Crystal record: Nb4WMo5 (P4/mmm)

The starting structure is a calculated one from the Alexandria database (agm003647858).

r2SCAN: meta-GGA DFT (our DFT code), gave the structure
HSE06: hybrid DFT (our DFT code), at the r2SCAN geometry
PBEsol: plane-wave DFT (our DFT code), relaxed for itself
SevenNet-0: machine-learned potential, relaxed for itself

Computing times, on virtual CPUs of a shared Intel Xeon server
Method | k-points | One run
r2SCAN (our DFT code) | 10×10×2 | 86 s on 1 CPU
r2SCAN (VASP) | 10×10×2 | not given
PBEsol (our DFT code) | 10×10×2 | 60 s on 1 CPU
r2SCAN+SOC (our DFT code) | 10×10×2 | 2.4 min on 2 CPUs
HSE06 (our DFT code) | 10×10×2 | 91 s on 6 CPUs
SevenNet-0 | n/a | under 1 s on 1 CPU
One run is the wall time to compute the 10-atom cell from scratch, at fixed geometry with those k-points, plus any analysis of its bands, orbitals and charges, which differs between methods.

HSE06 tends to make a metal's bands too wide and its moments too large, so a GGA is often nearer to measurement. The density of states is a broadened average over interpolated bands, and can be 20% or more from the value at the Fermi level itself.

Property | Method and value
Formation energy (eV/atom) | r2SCAN gives −0.118, PBEsol gives −0.113, SevenNet-0 gives −0.178
Volume per atom (Å³) | r2SCAN gives 16.50, PBEsol gives 16.15, SevenNet-0 gives 16.86
Bulk modulus (GPa) | PBEsol gives 245, SevenNet-0 gives 227
Density of states at E_F (states/eV per atom) | r2SCAN gives 0.57, HSE06 gives 0.50, PBEsol gives 0.59
Shear modulus (GPa) | PBEsol gives 103, SevenNet-0 gives 31
Debye temperature from elasticity (K) | PBEsol gives 410, SevenNet-0 gives 229
Highest phonon at Γ (cm⁻¹) | PBEsol gives 265, SevenNet-0 gives 218

It has no band gap in r2SCAN, and the states at the Fermi level are mainly Mo d and Nb d. It has none in HSE06 either.

At 0 K, PBEsol finds no imaginary vibration at the zone centre.

The crystal is tetragonal, P4/mmm (No. 123), with a = 3.205 Å, c = 16.066 Å. Its sites are Nb 2g (0, 0, 0.1985), 2g (0, 0, 0.3993); Mo 1d (1/2, 1/2, 1/2), 2h (1/2, 1/2, 0.0967), 2h (1/2, 1/2, 0.2983); W 1a (0, 0, 0).